Crystal record: Mg3ScRu2Ir2Zn4 (Cm)

Mg3ScRu2Ir2Zn4 was modelled from MgIrZn (Amm2) by making a 1 + 1 superlattice of Ir and Ru (100) planes (on the ordered crystal's own axes), then replacing 25% of the Mg by Sc in an ordered pattern.

Method
r2SCAN: meta-GGA DFT (VASP), gave the structure
PBEsol: plane-wave DFT (VASP), relaxed for itself
PET-OMat-S: machine-learned potential, relaxed for itself

Computing times, on virtual CPUs of a shared Intel Xeon server
Method | k-points | One run
r2SCAN (VASP) | 6×6×4 | not given
r2SCAN (GPAW) | 6×6×4 | 7.1 min on 8 CPUs
PBEsol (VASP) | 6×6×4 | not given
PET-OMat-S | n/a | under 1 s on 1 CPU
One run is the wall time to compute the 12-atom cell from scratch, at fixed geometry with those k-points, plus any analysis of its bands, orbitals and charges, which differs between methods.

The density of states is a broadened average over interpolated bands, and can be 20% or more from the value at the Fermi level itself.

Structure
The crystal is monoclinic (Cm). Its primitive cell in fractional coordinates:
a, b, c = 5.331, 5.331, 6.78 Å; α, β, γ = 98.05°, 98.05°, 106.72°
Sc 0.0027 0.0027 0.0086
Mg 0.5028 0.5028 0.0133
Mg 0.3449 0.85 0.3896
Mg 0.85 0.3449 0.3896
Zn 0.834 0.834 0.3668
Zn 0.3488 0.3488 0.3642
Zn 0.1861 0.6805 0.7331
Zn 0.6805 0.1861 0.7331
Ru 0.17 0.17 0.6749
Ru 0.6682 0.6682 0.6796
Ir 0.0147 0.5153 0.0593
Ir 0.5153 0.0147 0.0593

Stability
At 0 K, PET-OMat-S finds no imaginary vibration in a supercell of 48 atoms. Its r2SCAN energy of mixing from Mg2RuIrZn2 and Sc2RuIrZn2 in the Amm2 structure is −19 meV/atom.

Properties
Method | Formation energy (eV/atom) | Volume per atom (Å³) | Bulk modulus (GPa) | Density of states within 0.4 eV of E_F (states/eV per atom)
r2SCAN | −0.314 | 14.95 | n/a | 0.49
PBEsol | −0.245 | 14.76 | n/a | 0.52
PET-OMat-S | −0.267 | 15.35 | 119 | n/a

It has no band gap in r2SCAN.